Crystal record: HfTi3Bi2P2 (P-6m2)

HfTi3Bi2P2 was derived from HfTi3Sb2P2 (P3m1) by rearranging the Ti and Hf atoms into a pattern of space group P3m1, then replacing Sb by Bi.

How was it computed?
VASP relaxed the cell in r2SCAN, with PBE PAW potentials (P, Ti_sv, Hf_pv, Bi_d), a 450 eV cutoff, Gaussian smearing of 0.1 eV. A copy was also relaxed with PBEsol (VASP) and the machine-learned potential SevenNet-0.

Computing times, on virtual CPUs of a shared Intel Xeon server
Method | k-points | One run
r2SCAN (VASP) | 10×10×1 | not given
r2SCAN (GPAW) | 10×10×1 | 11 min on 8 CPUs
PBEsol (VASP) | 10×10×1 | not given
SCAN+rVV10 (VASP) | 10×10×1 | not given
SevenNet-0 | n/a | under 1 s on 1 CPU
One run is the wall time to compute the 16-atom cell from scratch, at fixed geometry with those k-points, plus any analysis of its bands, orbitals and charges, which differs between methods.

The formation energy's elemental references include orthorhombic P. The density of states is a broadened average over interpolated bands, and can be 20% or more from the value at the Fermi level itself.

Where are the atoms?
data_HfTi3Bi2P2
_symmetry_space_group_name_H-M 'P-6m2'
_symmetry_Int_Tables_number 187
_cell_length_a 3.72
_cell_length_b 3.72
_cell_length_c 25.936
_cell_angle_alpha 90
_cell_angle_beta 90
_cell_angle_gamma 120
loop_
_atom_site_label
_atom_site_fract_x
_atom_site_fract_y
_atom_site_fract_z
P1 0.3333 0.6667 0.1227
P2 0.3333 0.6667 0.3674
Ti1 0.6667 0.3333 0.1695
Ti2 0.6667 0.3333 0.3214
Ti3 0 0 0.0759
Hf1 0 0 0.42
Bi1 0.6667 0.3333 0
Bi2 0.6667 0.3333 0.5
Bi3 0 0 0.2454

What is known of its stability?
At 0 K, SevenNet-0 finds it unstable, with imaginary vibration in a supercell of 64 atoms (down to 51i cm⁻¹).

What does the calculation predict?
Method | Formation energy (eV/atom) | Volume per atom (Å³) | Bulk modulus (GPa) | Density of states within 0.4 eV of E_F (states/eV per atom)
r2SCAN | −0.863 | 19.42 | n/a | 0.46
PBEsol | −0.846 | 18.88 | n/a | 0.50
SevenNet-0 | −0.811 | 19.87 | 78 | n/a

It has no band gap in r2SCAN, and the states at the Fermi level are mainly Ti d.